Au4In2Sb (R-3m)

The starting structure is a calculated one from the Alexandria database (agm003452194).

Method
Structure relaxed by PBEsol in a DFT program. Relaxed separately: r2SCAN.

Computing times, on virtual CPUs of a shared AMD EPYC server
Method | k-points | One run
PBEsol | 12×12×12 | 2.3 min on 1 CPU
r2SCAN | 12×12×12 | 57 s on 2 CPUs
HSE06 | 11×11×11 | 66 s on 16 CPUs
HSE12 | 11×11×11 | 58 s on 16 CPUs
One run is the wall time to compute the 7-atom cell from scratch, at fixed geometry with those k-points, plus any analysis of its bands, orbitals and charges, which differs between methods.

PBEsol: This metal's shear constants change too much with the k-mesh or smearing to give. The density of states is a broadened average over interpolated bands, and can be 20% or more from the value at the Fermi level itself.

Structure
The crystal is trigonal (R-3m). Its primitive cell in fractional coordinates:
a, b, c = 3.606, 3.606, 13.373 Å; α, β, γ = 97.75°, 97.75°, 60°
In 0.2362 0.2362 0.7086
In 0.7638 0.7638 0.2914
Sb 0 0 0
Au 0.1436 0.1436 0.4309
Au 0.8564 0.8564 0.5691
Au 0.3821 0.3821 0.1464
Au 0.6179 0.6179 0.8536

Stability
At 0 K, PBEsol finds no imaginary vibration at the zone centre.

Properties
Formation energy (eV/atom): PBEsol gives −0.051, r2SCAN gives −0.090
Volume per atom (Å³): PBEsol gives 21.25, r2SCAN gives 22.24
Bulk modulus (GPa): PBEsol gives 79, r2SCAN gives 57
Density of states at E_F (states/eV per atom): PBEsol gives 0.37, r2SCAN gives 0.39
Highest phonon at Γ (cm⁻¹): PBEsol gives 155, r2SCAN gives 142

It has no band gap in PBEsol. It has none in HSE06 or HSE12 either. The machine-learned potential SevenNet-l3i5 has no result, as it relaxes the parent to another structure.